Relaxed structures: Pb4SnSe5

Films of Pb4SnSe5 with (11-20) faces were cut to different thicknesses. Each has the bulk's composition, and bare surfaces. Indices refer to the conventional cell of the ordered crystal (R-3m). On the cubic axes of the simpler crystal in which Sn and Pb aren't told apart, (11-20) is of the type {110}. The in-plane lattice was held at the bulk's, and all atoms relaxed.

The (11-20) surface of Pb4SnSe5 (R-3m), 4.3 Å film, relaxed in PBEsol:
20
Lattice="17.6961 -0.0036 0 -1.0397 7.3611 0 0 0 15.1452" pbc="T T F"
Pb 14.115 0.785 6.566
Pb 6.746 2.191 6.573
Sn -0.52 3.681 6.588
Pb 9.911 5.167 6.573
Pb 2.541 6.573 6.566
Se 8.848 -0.002 6.773
Se 1.471 1.427 6.764
Se 12.018 2.974 6.779
Se 4.638 4.384 6.779
Se 15.185 5.931 6.764
Se 5.158 0.703 8.366
Se 15.705 2.25 8.382
Se 8.328 3.679 8.372
Se 0.951 5.107 8.382
Se 11.498 6.654 8.366
Sn 0 0 8.557
Pb 10.43 1.486 8.572
Pb 3.061 2.892 8.58
Pb 13.595 4.465 8.58
Pb 6.226 5.871 8.572

The (11-20) surface of Pb4SnSe5 (R-3m), 6.4 Å film, relaxed in PBEsol:
30
Lattice="17.6961 -0.0036 0 -1.0397 7.3611 0 0 0 17.2904" pbc="T T F"
Pb 14.038 1.192 6.507
Se 12.085 3.1 6.536
Se 4.571 4.257 6.536
Pb 2.619 6.165 6.507
Se 8.848 -0.002 6.638
Sn -0.52 3.681 6.574
Se 1.254 1.347 6.718
Se 15.403 6.011 6.718
Pb 6.767 1.914 6.876
Pb 9.89 5.444 6.876
Sn 0 0 8.645
Se 4.881 0.401 8.645
Pb 10.529 1.638 8.645
Se 15.786 2.273 8.645
Pb 2.971 2.757 8.645
Se 8.328 3.679 8.645
Pb 13.686 4.6 8.645
Se 0.87 5.084 8.645
Pb 6.127 5.72 8.645
Se 11.776 6.957 8.645
Pb 6.767 1.914 10.414
Pb 9.89 5.444 10.414
Se 1.254 1.347 10.573
Se 15.403 6.011 10.573
Se 8.848 -0.002 10.653
Sn -0.52 3.681 10.716
Pb 14.038 1.192 10.783
Se 12.085 3.1 10.754
Se 4.571 4.257 10.754
Pb 2.619 6.165 10.783

The (11-20) surface of Pb4SnSe5 (R-3m), 8.6 Å film, relaxed in PBEsol:
40
Lattice="17.6961 -0.0036 0 -1.0397 7.3611 0 0 0 19.4356" pbc="T T F"
Se 8.848 -0.002 6.545
Se 12.008 2.955 6.546
Se 4.648 4.403 6.546
Pb 14.094 0.75 6.573
Se 1.466 1.446 6.599
Pb 6.755 2.202 6.606
Sn -0.52 3.681 6.64
Pb 9.901 5.155 6.606
Se 15.19 5.912 6.599
Pb 2.563 6.607 6.573
Sn 0 0 8.42
Pb 10.429 1.474 8.422
Se 15.677 2.21 8.442
Pb 3.079 2.944 8.443
Pb 13.577 4.414 8.443
Se 0.98 5.147 8.442
Pb 6.228 5.883 8.422
Se 5.167 0.724 8.455
Se 8.328 3.679 8.474
Se 11.489 6.633 8.455
Se 8.848 -0.002 10.962
Pb 14.097 0.733 10.992
Se 1.5 1.467 10.994
Pb 6.747 2.203 11.014
Se 12.009 2.953 10.981
Sn -0.52 3.681 11.015
Se 4.647 4.405 10.981
Pb 9.909 5.155 11.014
Se 15.157 5.891 10.994
Pb 2.56 6.624 10.992
Sn 0 0 12.796
Pb 10.421 1.474 12.83
Se 15.71 2.231 12.836
Se 0.946 5.126 12.836
Pb 6.235 5.883 12.83
Se 5.168 0.722 12.889
Pb 3.083 2.927 12.863
Se 8.328 3.679 12.89
Pb 13.574 4.431 12.863
Se 11.489 6.636 12.889
